Relaxed structures: VCrFe2

In VCrFe2, one Cr atom in 8 was replaced by Nb, Mo or W. All runs used one cell of 32 atoms, in which the atoms and the lattice relaxed.

Nb substituting for Cr in VCrFe2 (F-43m), 1 in 8, spin-polarized, relaxed in PBEsol:
{"group": "F-43m", "cell": {"a": 11.332}, "sites": [["Cr", "4c", 0.25, 0.25, 0.25], ["Cr", "24f", 0, 0, 0.2496], ["Fe", "4a", 0, 0, 0], ["Fe", "4b", 0, 0, 0.5], ["Fe", "16e", 0.1229, 0.1229, 0.8771], ["Fe", "16e", 0.1261, 0.1261, 0.3739], ["Fe", "24g", 0.0023, 0.25, 0.25], ["Nb", "4d", 0.25, 0.25, 0.75], ["V", "16e", 0.1206, 0.1206, 0.6206], ["V", "16e", 0.1253, 0.1253, 0.1253]]}

Mo substituting for Cr in VCrFe2 (F-43m), 1 in 8, spin-polarized, relaxed in PBEsol:
{"group": "F-43m", "cell": {"a": 11.312}, "sites": [["Cr", "4c", 0.25, 0.25, 0.25], ["Cr", "24f", 0, 0, 0.2495], ["Fe", "4a", 0, 0, 0], ["Fe", "4b", 0, 0, 0.5], ["Fe", "16e", 0.1235, 0.1235, 0.8765], ["Fe", "16e", 0.1256, 0.1256, 0.3744], ["Fe", "24g", 0.0014, 0.25, 0.25], ["Mo", "4d", 0.25, 0.25, 0.75], ["V", "16e", 0.1219, 0.1219, 0.6219], ["V", "16e", 0.1254, 0.1254, 0.1254]]}

W substituting for Cr in VCrFe2 (F-43m), 1 in 8, spin-polarized, relaxed in PBEsol:
{"group": "F-43m", "cell": {"a": 11.318}, "sites": [["Cr", "4c", 0.25, 0.25, 0.25], ["Cr", "24f", 0, 0, 0.2492], ["Fe", "4a", 0, 0, 0], ["Fe", "4b", 0, 0, 0.5], ["Fe", "16e", 0.1237, 0.1237, 0.8763], ["Fe", "16e", 0.1259, 0.1259, 0.3741], ["Fe", "24g", 0.0012, 0.25, 0.25], ["V", "16e", 0.1209, 0.1209, 0.6209], ["V", "16e", 0.1253, 0.1253, 0.1253], ["W", "4d", 0.25, 0.25, 0.75]]}
